Crystal record: Li2CuIn (F-43m)

This crystal was built from Li2AgIn (F-43m) by replacing Ag by Cu.

How was it computed?
r2SCAN: meta-GGA DFT (VASP), gave the structure
PBEsol: plane-wave DFT (GPAW), relaxed for itself
MACE-MPA-0: machine-learned potential, relaxed for itself

Computing times, on virtual CPUs of a shared Intel Xeon server
Method | k-points | One run
r2SCAN (VASP) | 10×10×10 | not given
r2SCAN (GPAW) | 10×10×10 | 61 s on 2 CPUs
PBEsol (GPAW) | 10×10×10 | 33 s on 2 CPUs
LAK (VASP) | 10×10×10 | not given
MACE-MPA-0 | n/a | under 1 s on 1 CPU
One run is the wall time to compute the 4-atom cell from scratch, at fixed geometry with those k-points, plus any analysis of its bands, orbitals and charges, which differs between methods.

The Fermi velocity is from interpolated bands, which at times puts it 10 to 20% too low. The density of states is a broadened average over interpolated bands, and can be 20% or more from the value at the Fermi level itself.

Where are the atoms?
Cubic, F-43m (No. 216), with a = 6.276 Å
Li 4c (1/4, 1/4, 1/4), 4b (0, 0, 1/2)
Cu 4d (1/4, 1/4, 3/4)
In 4a (0, 0, 0)

What does the calculation predict?
Formation energy (eV/atom): r2SCAN gives −0.252, PBEsol gives −0.226, MACE-MPA-0 gives −0.220
Volume per atom (Å³): r2SCAN gives 15.45, PBEsol gives 15.25, MACE-MPA-0 gives 15.98
Bulk modulus (GPa): PBEsol gives 54, MACE-MPA-0 gives 43
Density of states at E_F (states/eV per atom): r2SCAN gives 0.31, PBEsol gives 0.32
Shear modulus (GPa): PBEsol gives 28, MACE-MPA-0 gives 27
Debye temperature from elasticity (K): PBEsol gives 311, MACE-MPA-0 gives 305
Highest phonon at Γ (cm⁻¹): PBEsol gives 398, MACE-MPA-0 gives 373
Mean Fermi velocity (10⁵ m/s): r2SCAN gives 10.5, PBEsol gives 10.0

It has no band gap in r2SCAN.

What is known of its stability?
At 0 K, PBEsol finds no imaginary vibration at the zone centre.